SrCaMg4As2P2 (Cmmm)

SrCaMg4As2P2 was built from BaMg2P2 (I4/mmm) by replacing Ba by Sr, then making a 1 + 1 superlattice of P and As (110) planes (on the ordered crystal's own axes), then replacing 50% of the Sr by Ca in an ordered pattern.

HSE06: hybrid DFT (VASP), gave the structure
r2SCAN: meta-GGA DFT (VASP), relaxed for itself
MACE-MPA-0: machine-learned potential, relaxed for itself
TPSS: meta-GGA DFT (VASP), relaxed for itself

Computing times, on virtual CPUs of a shared AMD EPYC server
Method | k-points | One run
HSE06 (VASP) | 3×3×3 | 4.8 min on 4 CPUs
r2SCAN (VASP) | 5×5×5 | 2.6 min on 1 CPU
TPSS (VASP) | 5×5×5 | 2.7 min on 2 CPUs
r2SCAN50 (VASP) | 3×3×3 | 92 s on 12 CPUs
MACE-MPA-0 | n/a | under 1 s on 1 CPU
One run is the wall time to compute the 10-atom cell from scratch, at fixed geometry with those k-points, plus any analysis of its bands, orbitals and charges, which differs between methods. Semilocal runs correct the energies, forces and stresses of HSE06 (VASP) for a coarse k-mesh, and a single run's time leaves them out.

A machine-learned potential finds that this structure, once disturbed, distorts and gains at least 67 meV per atom. The formation energy's elemental references include orthorhombic P. The HSE06 k-mesh is coarse, which can put its gap about 0.05 eV off.

Method | Band gap (eV) | Formation energy (eV/atom) | Volume per atom (Å³) | Harmonic-mean electron mass (m_e)
HSE06 | 0.95 | −0.901 | 22.87 | n/a
r2SCAN | 0.79 | −0.958 | 22.94 | 0.298
MACE-MPA-0 | n/a | −0.774 | 23.43 | n/a
TPSS | 0.39 | −0.873 | 23.13 | 0.278

In HSE06 the gap is indirect. r2SCAN50 typically makes a semiconductor's gap 2.2 eV too wide. The hybrid r2SCAN50 in the program VASP disagrees on the band gap, giving 2.89 eV.

At 0 K, PBEsol in the program VASP finds it unstable against strain.

The crystal is orthorhombic (Cmmm). Its primitive cell in fractional coordinates:
a, b, c = 5.908, 5.861, 7.224 Å; α, β, γ = 113.93°, 90°, 90°
Mg 0.7465 0 0.5
Mg 0.2535 0.5 0.5
Mg 0.7465 0.5 0.5
Mg 0.2535 0 0.5
As 0 0.628 0.2559
As 0 0.372 0.7441
P 0.5 0.1339 0.2678
P 0.5 0.8661 0.7322
Ca 0 0 0
Sr 0.5 0.5 0